Relaxed structures: NaS

The crystal structure of NaS was changed from P63/mmc to P-62m or R-3m. The composition was held, and the atoms and the lattice relaxed within each structure's symmetry.

NaS (Pm-3m), unstable to distortion according to a learned potential, relaxed in r2SCAN (VASP):
{"group": "Pm-3m", "cell": {"a": 3.364}, "sites": [["Na", "1a", 0, 0, 0], ["S", "1b", 0.5, 0.5, 0.5]]}
